Ti2CoMg (F-43m)

Ti2CoMg was derived from Mn2CoZn (F-43m) by replacing Zn by Mg, then replacing Mn by Ti.

Structure relaxed by PBEsol in the program VASP. Also run on that structure: LDA (Quantum ESPRESSO). Relaxed separately: the machine-learned potential PET-OMat-S.

Computing times, on virtual CPUs of a shared Intel Xeon server
Method | k-points | One run
PBEsol (VASP) | 10×10×10 | not given
LDA (Quantum ESPRESSO) | 10×10×10 | 3.9 min on 2 CPUs
HSE06 (VASP) | 8×8×8 | not given
RPA@PBEsol (VASP) | n/a | not given
PET-OMat-S | n/a | under 1 s on 1 CPU
PBEsol+DMFT (w2dynamics) | 16×16×16 | not given
One run is the wall time to compute the 4-atom cell from scratch, at fixed geometry with those k-points, plus any analysis of its bands, orbitals and charges, which differs between methods. HSE06 (VASP) takes its exact exchange from every second k-point along each axis. The RPA's time for a cell covers about twenty starts of its program, on the primitive cell and several k-meshes, which count as one run. DMFT's k-points and times are for primitive cells, which can have fewer atoms, and one run covers its bands and all the iterations of its loop.

The Fermi velocity is from interpolated bands, which at times puts it 10 to 20% too low. The density of states is a broadened average over interpolated bands, and can be 20% or more from the value at the Fermi level itself. Bulk Ti2CoMg was computed with one antiparallel order, which can lower its symmetry. At its relaxed geometry under PBEsol, the parallel order ends within 15 meV per magnetic atom, so the true order is left open.

The crystal is cubic (F-43m). Its primitive cell in JSON:
{"lattice_angstrom": [[0.0, 3.0942, 3.0942], [3.0942, 0.0, 3.0942], [3.0942, 3.0942, 0.0]], "species": ["Ti", "Ti", "Co", "Mg"], "fractional": [[0.0, 0.0, 0.0], [0.75, 0.75, 0.75], [0.5, 0.5, 0.5], [0.25, 0.25, 0.25]]}

At 0 K, BEEF-vdW in the program VASP finds no imaginary vibration at the zone centre, though PET-OMat-S finds it unstable, with imaginary vibration in a supercell of 32 atoms (down to 27i cm⁻¹). In PBEsol it is unstable against its elements. The RPA's numerical error is about 5 meV per atom in a crystal with a clear gap and 15 in one without (40 in a magnetic metal), or at times three times that, so it doesn't resolve smaller differences. Its formation energies count from magnetic elements whose own energies can be 0.1 to 0.2 eV per atom off. In RPA@PBEsol (VASP), at the PBEsol geometry and so with some strain energy, this crystal's formation energy from the elements is 0.172 eV/atom.

Property | PBEsol | PET-OMat-S | LDA
Formation energy (eV/atom) | 0.144 | 0.100 | n/a
Spin moment per atom (μB) | 0.29 | n/a | 0.00
Volume per atom (Å³) | 14.81 | 15.33 | n/a
Bulk modulus (GPa) | n/a | 102 | n/a
Density of states at E_F (states/eV per atom) | 1.28 | n/a | 1.96
Mean Fermi velocity (10⁵ m/s) | 1.8 | n/a | 1.4

It has no band gap in PBEsol, and the states at the Fermi level are mainly Ti d and Co d. Dynamical mean-field theory (PBEsol+DMFT in w2dynamics; U = 7.3 eV and J = 0.88 eV on Co d; U = 3.7 eV and J = 0.57 eV on Ti d) describes the paramagnet at 600 K. Such results depend on U and J. The paramagnet is a Fermi liquid. It has a mass enhancement of 1.6 and unscreened d moments of up to 0.9 μB.